Relaxed structures: InGa4As5

In InGa4As5, a fraction x of the Ga atoms was replaced by B. Every composition used one cell of 10 atoms with 4 of these sites, and the atoms and the lattice relaxed.

InGa4As5 (Imm2), relaxed in r2SCAN+D3(BJ)-ATM:
{"group": "Imm2", "cell": {"a": 4.047, "b": 20.281, "c": 5.736}, "sites": [["As", "2a", 0, 0, 0.2185], ["As", "4d", 0, 0.2, 0.2566], ["As", "4d", 0, 0.3935, 0.2579], ["Ga", "4d", 0, 0.1033, 0.9995], ["Ga", "4d", 0, 0.2972, 0.0017], ["In", "2b", 0, 0.5, 0.0001]]}

InGa3BAs5 (Cm), relaxed in PBEsol:
{"group": "Cm", "cell": {"a": 20.412, "b": 3.906, "c": 5.619, "beta": 105.95}, "sites": [["As", "2a", 0.0129, 0, 0.8087], ["As", "2a", 0.1065, 0.5, 0.2926], ["As", "2a", 0.1874, 0, 0.9471], ["As", "2a", 0.3001, 0.5, 0.5607], ["As", "2a", 0.3933, 0, 0.1512], ["B", "2a", 0.1033, 0, 0.0897], ["Ga", "2a", 0.1952, 0.5, 0.6915], ["Ga", "2a", 0.2914, 0, 0.2965], ["Ga", "2a", 0.4032, 0.5, 0.9094], ["In", "2a", 0.0068, 0.5, 0.5025]]}

InGa3BAs5 (Cm), relaxed in r2SCAN+D3(BJ)-ATM:
{"group": "Cm", "cell": {"a": 20.39, "b": 3.906, "c": 5.615, "beta": 105.95}, "sites": [["As", "2a", 0.0124, 0, 0.8083], ["As", "2a", 0.1065, 0.5, 0.2958], ["As", "2a", 0.188, 0, 0.9472], ["As", "2a", 0.3001, 0.5, 0.5595], ["As", "2a", 0.3932, 0, 0.15], ["B", "2a", 0.1034, 0, 0.0891], ["Ga", "2a", 0.1956, 0.5, 0.6922], ["Ga", "2a", 0.2917, 0, 0.2965], ["Ga", "2a", 0.4028, 0.5, 0.9089], ["In", "2a", 0.0064, 0.5, 0.5026]]}

InGa2B2As5 (Imm2), relaxed in PBEsol:
{"group": "Imm2", "cell": {"a": 3.749, "b": 18.735, "c": 5.537}, "sites": [["As", "2a", 0, 0, 0.8145], ["As", "4d", 0, 0.1864, 0.7717], ["As", "4d", 0, 0.3936, 0.6993], ["B", "4d", 0, 0.0973, 0.9977], ["Ga", "4d", 0, 0.2985, 0.9998], ["In", "2b", 0, 0.5, 0.9985]]}

InGa2B2As5 (Imm2), relaxed in r2SCAN+D3(BJ)-ATM:
{"group": "Imm2", "cell": {"a": 3.754, "b": 18.74, "c": 5.535}, "sites": [["As", "2a", 0, 0, 0.1863], ["As", "4d", 0, 0.187, 0.2294], ["As", "4d", 0, 0.3936, 0.2989], ["B", "4d", 0, 0.0976, 0.0028], ["Ga", "4d", 0, 0.2986, 0.0001], ["In", "2b", 0, 0.5, 0.0012]]}

InGaB3As5 (Cm), relaxed in PBEsol:
{"group": "Cm", "cell": {"a": 18.999, "b": 3.614, "c": 5.328, "beta": 106.29}, "sites": [["As", "2a", 0.1069, 0.5, 0.324], ["As", "2a", 0.1997, 0, 0.9936], ["As", "2a", 0.313, 0.5, 0.525], ["As", "2a", 0.3805, 0, 0.0891], ["As", "2a", 0.5, 0.5, 0.8298], ["B", "2a", 0.1027, 0, 0.1099], ["B", "2a", 0.2998, 0, 0.2906], ["B", "2a", 0.3949, 0.5, 0.8874], ["Ga", "2a", 0.209, 0.5, 0.71], ["In", "2a", 0.4935, 0, 0.4907]]}

InGaB3As5 (Cm), relaxed in r2SCAN+D3(BJ)-ATM:
{"group": "Cm", "cell": {"a": 19.019, "b": 3.624, "c": 5.328, "beta": 106.25}, "sites": [["As", "2a", 0, 0, 0.828], ["As", "2a", 0.107, 0.5, 0.3245], ["As", "2a", 0.1997, 0, 0.9911], ["As", "2a", 0.3122, 0.5, 0.5261], ["As", "2a", 0.3812, 0, 0.0917], ["B", "2a", 0.1028, 0, 0.1096], ["B", "2a", 0.2997, 0, 0.29], ["B", "2a", 0.395, 0.5, 0.8875], ["Ga", "2a", 0.2083, 0.5, 0.7094], ["In", "2a", 0.4941, 0, 0.4921]]}

InB4As5 (Imm2), relaxed in PBEsol:
{"group": "Imm2", "cell": {"a": 3.474, "b": 18.0, "c": 5.041}, "sites": [["As", "2a", 0, 0, 0.8515], ["As", "4d", 0, 0.2002, 0.7332], ["As", "4d", 0, 0.3794, 0.7288], ["B", "4d", 0, 0.11, 0.9994], ["B", "4d", 0, 0.2919, 0.9931], ["In", "2b", 0, 0.5, 0.9894]]}

InB4As5 (Imm2), relaxed in r2SCAN+D3(BJ)-ATM:
{"group": "Imm2", "cell": {"a": 3.505, "b": 17.93, "c": 5.053}, "sites": [["As", "2a", 0, 0, 0.1548], ["As", "4d", 0, 0.2001, 0.2664], ["As", "4d", 0, 0.3802, 0.2715], ["B", "4d", 0, 0.1094, 0.9994], ["B", "4d", 0, 0.2922, 0.0071], ["In", "2b", 0, 0.5, 0.0063]]}
